Relaxed structures: Cr8Ir

A uniaxial stress strained Cr8Ir along [001]. Positive strain is tensile. The atoms and the rest of the lattice relaxed, so that the only stress is the imposed one.

Cr8Ir (I4/mmm), relaxed in PBEsol (Quantum ESPRESSO):
{"group": "I4/mmm", "cell": {"a": 8.564, "c": 2.835}, "sites": [["Cr", "8h", 0.1754, 0.1754, 0.5], ["Cr", "8i", 0, 0.3352, 0], ["Ir", "2a", 0, 0, 0]]}

Cr8Ir (I4/mmm), -3% uniaxial strain along [001], relaxed in r2SCAN (VASP):
{"group": "I4/mmm", "cell": {"a": 8.656, "c": 2.757}, "sites": [["Cr", "8h", 0.1757, 0.1757, 0.5], ["Cr", "8i", 0, 0.3358, 0], ["Ir", "2a", 0, 0, 0]]}

Cr8Ir (I4/mmm), -3% uniaxial strain along [001], relaxed in PBEsol (Quantum ESPRESSO):
{"group": "I4/mmm", "cell": {"a": 8.634, "c": 2.75}, "sites": [["Cr", "8h", 0.1754, 0.1754, 0.5], ["Cr", "8i", 0, 0.3352, 0], ["Ir", "2a", 0, 0, 0]]}

Cr8Ir (I4/mmm), -1.5% uniaxial strain along [001], relaxed in r2SCAN (VASP):
{"group": "I4/mmm", "cell": {"a": 8.623, "c": 2.8}, "sites": [["Cr", "8h", 0.1757, 0.1757, 0.5], ["Cr", "8i", 0, 0.3358, 0], ["Ir", "2a", 0, 0, 0]]}

Cr8Ir (I4/mmm), -1.5% uniaxial strain along [001], relaxed in PBEsol (Quantum ESPRESSO):
{"group": "I4/mmm", "cell": {"a": 8.598, "c": 2.793}, "sites": [["Cr", "8h", 0.1754, 0.1754, 0.5], ["Cr", "8i", 0, 0.3352, 0], ["Ir", "2a", 0, 0, 0]]}

Cr8Ir (I4/mmm), +1.5% uniaxial strain along [001], relaxed in r2SCAN (VASP):
{"group": "I4/mmm", "cell": {"a": 8.558, "c": 2.885}, "sites": [["Cr", "8h", 0.1756, 0.1756, 0.5], ["Cr", "8i", 0, 0.3357, 0], ["Ir", "2a", 0, 0, 0]]}

Cr8Ir (I4/mmm), +1.5% uniaxial strain along [001], relaxed in PBEsol (Quantum ESPRESSO):
{"group": "I4/mmm", "cell": {"a": 8.53, "c": 2.878}, "sites": [["Cr", "8h", 0.1754, 0.1754, 0.5], ["Cr", "8i", 0, 0.3352, 0], ["Ir", "2a", 0, 0, 0]]}

Cr8Ir (I4/mmm), +3% uniaxial strain along [001], relaxed in r2SCAN (VASP):
{"group": "I4/mmm", "cell": {"a": 8.525, "c": 2.928}, "sites": [["Cr", "8h", 0.1754, 0.1754, 0.5], ["Cr", "8i", 0, 0.3357, 0], ["Ir", "2a", 0, 0, 0]]}

Cr8Ir (I4/mmm), +3% uniaxial strain along [001], relaxed in PBEsol (Quantum ESPRESSO):
{"group": "I4/mmm", "cell": {"a": 8.495, "c": 2.92}, "sites": [["Cr", "8h", 0.1752, 0.1752, 0.5], ["Cr", "8i", 0, 0.3351, 0], ["Ir", "2a", 0, 0, 0]]}

Cr8Ir (I4/mmm), +3% uniaxial strain along [001], other dimensions held, relaxed in r2SCAN (VASP):
{"group": "I4/mmm", "cell": {"a": 8.59, "c": 2.928}, "sites": [["Cr", "8h", 0.1756, 0.1756, 0.5], ["Cr", "8i", 0, 0.3358, 0], ["Ir", "2a", 0, 0, 0]]}

Cr8Ir (I4/mmm), +3% uniaxial strain along [001], other dimensions held, relaxed in PBEsol (Quantum ESPRESSO):
{"group": "I4/mmm", "cell": {"a": 8.564, "c": 2.92}, "sites": [["Cr", "8h", 0.1754, 0.1754, 0.5], ["Cr", "8i", 0, 0.3353, 0], ["Ir", "2a", 0, 0, 0]]}
